CdZr2Mo (P4/mmm)

CdZr2Mo was built from MgZr2Mo (P4/mmm) by replacing Mg by Cd.

r2SCAN: meta-GGA DFT (VASP), gave the structure
PBEsol: plane-wave DFT (GPAW), relaxed for itself
RPA@r2SCAN: random-phase approximation (VASP), at the r2SCAN geometry
PET-OMat-S: machine-learned potential, relaxed for itself

Computing times, on virtual CPUs of a shared Intel Xeon server
Method | k-points | One run
r2SCAN (VASP) | 11×11×5 | not given
r2SCAN (GPAW) | 11×11×5 | 3.8 min on 2 CPUs
PBEsol (GPAW) | 11×11×5 | 93 s on 2 CPUs
TM (VASP) | 11×11×5 | not given
revTPSS (VASP) | 11×11×5 | not given
RPA@r2SCAN (VASP) | n/a | not given
PET-OMat-S | n/a | under 1 s on 1 CPU
One run is the wall time to compute the 4-atom cell from scratch, at fixed geometry with those k-points, plus any analysis of its bands, orbitals and charges, which differs between methods. The RPA's time for a cell covers about twenty starts of its program, on the primitive cell and several k-meshes, which count as one run.

The RPA's numerical error is about 5 meV per atom in a crystal with a clear gap and 15 in one without, or at times three times that, so it doesn't resolve smaller differences. The Fermi velocity is from interpolated bands, which at times puts it 10 to 20% too low. The density of states is a broadened average over interpolated bands, and can be 20% or more from the value at the Fermi level itself.

data_CdZr2Mo
_symmetry_space_group_name_H-M 'P4/mmm'
_symmetry_Int_Tables_number 123
_cell_length_a 3.438
_cell_length_b 3.438
_cell_length_c 6.883
_cell_angle_alpha 90
_cell_angle_beta 90
_cell_angle_gamma 90
loop_
_atom_site_label
_atom_site_fract_x
_atom_site_fract_y
_atom_site_fract_z
Cd1 0 0 0
Zr1 0.5 0.5 0.2776
Mo1 0 0 0.5

At 0 K, PET-OMat-S finds no imaginary vibration in a supercell of 64 atoms.

Property | r2SCAN | PBEsol | RPA@r2SCAN | PET-OMat-S
Formation energy (eV/atom) | −0.131 | −0.135 | −0.096 | −0.107
Volume per atom (Å³) | 20.34 | 19.51 | n/a | 20.62
Bulk modulus (GPa) | n/a | n/a | n/a | 98
Density of states at E_F (states/eV per atom) | 0.82 | 0.84 | n/a | n/a
Mean Fermi velocity (10⁵ m/s) | 3.6 | 3.6 | n/a | n/a

It has no band gap in r2SCAN, and the states at the Fermi level are mainly Zr d and Mo d. With 14×14×7 k-points in place of 11×11×5, r2SCAN gives a mean Fermi velocity of 3.9 × 10⁵ m/s.